SnCd2Te3 (Pmn21)

This crystal was modelled from PbCd2Te3 (Pmn21; itself made from CdTe by substitution) by replacing Pb by Sn.

We optimised the atoms and lattice with plane-wave HSE06 in our DFT code, keeping the symmetry. We then ran G0W0@r2SCAN (VASP) and r2SCAN+rVV10 (our DFT code) on the result. For comparison we relaxed it with r2SCAN (our DFT code).

Computing times, on virtual CPUs of a shared AMD EPYC server
Method | k-points | One run
HSE06 (our DFT code) | 6×2×4 | 3 min on 6 CPUs
HSE06 (VASP) | 5×2×3 | not given
r2SCAN (our DFT code) | 6×2×4 | 2.1 min on 2 CPUs
r2SCAN+rVV10 (our DFT code) | 6×2×4 | 1.9 min on 2 CPUs
SCAN+rVV10 (VASP) | 6×2×4 | not given
HSE12s (our DFT code) | 3×1×2 | 79 s on 2 CPUs
G0W0@r2SCAN (VASP) | 3×1×2 | not given
One run is the wall time to compute the 12-atom cell from scratch, at fixed geometry with those k-points, plus any analysis of its bands, orbitals and charges, which differs between methods. Semilocal runs correct the energies, forces and stresses of HSE06 (VASP) for a coarse k-mesh, and a single run's time leaves them out.

The G0W0@r2SCAN k-mesh misses a band edge, which was reached by a step of 0.16 eV along the r2SCAN bands. Spin-orbit coupling is left out of the properties listed below, though the crystal holds Te.

The crystal is orthorhombic, Pmn21 (No. 31), with a = 4.503 Å, b = 16.322 Å, c = 6.432 Å. Its sites are Cd 2a (0, 0.2211, 0.006), 2a (0, 0.9272, 0.995); Te 2a (0, 0.3664, 0.244), 2a (0, 0.7811, 0.234), 2a (0, 0.0726, 0.234); Sn 2a (0, 0.6170, 0.038). Cd has 4 Te at 2.81 to 2.85 Å; Sn has 3 Te at 2.95 to 2.96 Å.

Property | Method and value
Band gap (eV) | HSE06 gives 1.85, G0W0@r2SCAN gives 2.08, r2SCAN gives 1.53, r2SCAN+rVV10 gives 1.48
Formation energy (eV/atom) | HSE06 gives −0.424, r2SCAN gives −0.399
Volume per atom (Å³) | HSE06 gives 39.40, r2SCAN gives 38.94
Harmonic-mean electron mass (m_e) | r2SCAN gives 0.474
Harmonic-mean hole mass (m_e) | r2SCAN gives 0.48

In HSE06 the gap is indirect. PBEsol in our DFT code disagrees on the formation energy, giving −0.252 eV/atom. The machine-learned potential PET-OMAD-S+D3(BJ) has no result, as it relaxes the parent to another structure.

At 0 K, PBEsol in our DFT code finds it unstable against strain.